Crystal record: Ce2CoIr3B4C2 (C222)

This crystal was derived from CeIr2B2C (I4/mmm) by replacing 25% of the Ir by Co in an ordered pattern.

Method
r2SCAN: meta-GGA DFT (VASP), gave the structure
PBEsol: plane-wave DFT (VASP), relaxed for itself
MACE-MPA-0: machine-learned potential, relaxed for itself
SG4: plane-wave DFT (VASP), relaxed for itself

Computing times, on virtual CPUs of a shared Intel Xeon server
Method | k-points | One run
r2SCAN (VASP) | 6×6×6 | 3.3 min on 12 CPUs
PBEsol (VASP) | 6×6×6 | 73 s on 8 CPUs
SG4 (VASP) | 6×6×6 | 2.1 min on 4 CPUs
MACE-MPA-0 | n/a | under 1 s on 1 CPU
One run is the wall time to compute the 12-atom cell from scratch, at fixed geometry with those k-points, plus any analysis of its bands, orbitals and charges, which differs between methods.

The properties listed below are for a state with no moment on Co. The formation energy's elemental references include diamond-cubic C. SG4 is a GGA for solids, built on the semiclassical atom's expansion to fourth order. The density of states is a broadened average over interpolated bands, and can be 20% or more from the value at the Fermi level itself.

Structure
The crystal is orthorhombic, C222 (No. 21), with a = 5.354 Å, b = 10.293 Å, c = 5.356 Å. Its sites are B 8l (0.245, 0.1023, 0.256); C 4k (1/4, 1/4, 0.258); Ce 4k (1/4, 3/4, 0.249); Co 2d (0, 0, 1/2); Ir 2b (0, 1/2, 0), 2c (0, 1/2, 1/2), 2a (0, 0, 0).

Properties
Formation energy (eV/atom): r2SCAN gives −0.641, PBEsol gives −0.574, MACE-MPA-0 gives −0.608
Volume per atom (Å³): r2SCAN gives 12.30, PBEsol gives 12.07, MACE-MPA-0 gives 12.31, SG4 gives 12.03
Bulk modulus (GPa): MACE-MPA-0 gives 198
Density of states within 0.4 eV of E_F (states/eV per atom): r2SCAN gives 0.88, PBEsol gives 1.08, SG4 gives 1.04

It has no band gap in r2SCAN, and the states at the Fermi level are mainly Ce f.

Stability
At 0 K, MACE-MPA-0 finds no imaginary vibration in a supercell of 48 atoms.